Relaxed structures: Y4MgZnS8

A uniaxial stress strained Y4MgZnS8 along [111]. Positive strain is tensile. The atoms and the rest of the lattice relaxed, so that the only stress is the imposed one.

Y4MgZnS8 (F-43m), -0.75% uniaxial strain along [111], relaxed in r2SCAN (VASP):
{"group": "R3m", "cell": {"a": 7.832, "c": 18.998}, "sites": [["Mg", "3a", 0, 0, 0.7507], ["S", "3a", 0, 0, 0.1262], ["S", "3a", 0, 0, 0.6209], ["S", "9b", 0.0113, 0.5057, 0.1263], ["S", "9b", 0.1682, 0.3363, 0.9578], ["Y", "3a", 0, 0, 0.3748], ["Y", "9b", 0.1667, 0.3334, 0.2084], ["Zn", "3a", 0, 0, 0.9998]]}

Y4MgZnS8 (F-43m), -0.75% uniaxial strain along [111], relaxed in PBEsol (Quantum ESPRESSO):
{"group": "R3m", "cell": {"a": 7.764, "c": 18.832}, "sites": [["Mg", "3a", 0, 0, 0.7508], ["S", "3a", 0, 0, 0.1261], ["S", "3a", 0, 0, 0.6205], ["S", "9b", 0.0126, 0.5063, 0.1265], ["S", "9b", 0.168, 0.3359, 0.9579], ["Y", "3a", 0, 0, 0.3747], ["Y", "9b", 0.0003, 0.5001, 0.8751], ["Zn", "3a", 0, 0, 0.9996]]}

Y4MgZnS8 (F-43m), +0.75% uniaxial strain along [111], relaxed in r2SCAN (VASP):
{"group": "R3m", "cell": {"a": 7.798, "c": 19.285}, "sites": [["Mg", "3a", 0, 0, 0.7494], ["S", "3a", 0, 0, 0.1263], ["S", "3a", 0, 0, 0.6206], ["S", "9b", 0.0113, 0.5056, 0.1265], ["S", "9b", 0.1684, 0.3369, 0.958], ["Y", "3a", 0, 0, 0.3751], ["Y", "9b", 0.0002, 0.5001, 0.875], ["Zn", "3a", 0, 0, 0.0002]]}

Y4MgZnS8 (F-43m), +0.75% uniaxial strain along [111], relaxed in PBEsol (Quantum ESPRESSO):
{"group": "R3m", "cell": {"a": 7.729, "c": 19.116}, "sites": [["Mg", "3a", 0, 0, 0.7493], ["S", "3a", 0, 0, 0.1261], ["S", "3a", 0, 0, 0.6201], ["S", "9b", 0.0125, 0.5063, 0.1267], ["S", "9b", 0.1682, 0.3365, 0.958], ["Y", "3a", 0, 0, 0.375], ["Y", "9b", 0.0005, 0.5003, 0.875], ["Zn", "3a", 0, 0, 0.0004]]}

Y4MgZnS8 (F-43m), +1.5% uniaxial strain along [111], relaxed in r2SCAN (VASP):
{"group": "R3m", "cell": {"a": 7.782, "c": 19.429}, "sites": [["Mg", "3a", 0, 0, 0.7488], ["S", "3a", 0, 0, 0.1264], ["S", "3a", 0, 0, 0.6204], ["S", "9b", 0.0113, 0.5056, 0.1266], ["S", "9b", 0.1685, 0.3371, 0.958], ["Y", "3a", 0, 0, 0.3752], ["Y", "9b", 0.0003, 0.5001, 0.875], ["Zn", "3a", 0, 0, 0.0005]]}

Y4MgZnS8 (F-43m), +1.5% uniaxial strain along [111], relaxed in PBEsol (Quantum ESPRESSO):
{"group": "R3m", "cell": {"a": 7.712, "c": 19.259}, "sites": [["Mg", "3a", 0, 0, 0.2514], ["S", "3a", 0, 0, 0.3801], ["S", "3a", 0, 0, 0.8739], ["S", "9b", 0.0034, 0.5017, 0.3752], ["S", "9b", 0.1729, 0.3458, 0.2066], ["Y", "3a", 0, 0, 0.6249], ["Y", "9b", 0.167, 0.3339, 0.4583], ["Zn", "3a", 0, 0, 0.9993]]}

Y4MgZnS8 (F-43m), +1.5% uniaxial strain along [111], other dimensions held, relaxed in r2SCAN (VASP):
{"group": "R3m", "cell": {"a": 7.815, "c": 19.429}, "sites": [["Mg", "3a", 0, 0, 0.7491], ["S", "3a", 0, 0, 0.1265], ["S", "3a", 0, 0, 0.6204], ["S", "9b", 0.0118, 0.5059, 0.1266], ["S", "9b", 0.1687, 0.3374, 0.9579], ["Y", "3a", 0, 0, 0.3751], ["Y", "9b", 0.0001, 0.5001, 0.875], ["Zn", "3a", 0, 0, 0.0004]]}

Y4MgZnS8 (F-43m), +1.5% uniaxial strain along [111], other dimensions held, relaxed in PBEsol (Quantum ESPRESSO):
{"group": "R3m", "cell": {"a": 7.746, "c": 19.259}, "sites": [["Mg", "3a", 0, 0, 0.749], ["S", "3a", 0, 0, 0.1263], ["S", "3a", 0, 0, 0.6198], ["S", "9b", 0.013, 0.5065, 0.1268], ["S", "9b", 0.1686, 0.3371, 0.958], ["Y", "3a", 0, 0, 0.375], ["Y", "9b", 0.0005, 0.5002, 0.875], ["Zn", "3a", 0, 0, 0.0005]]}
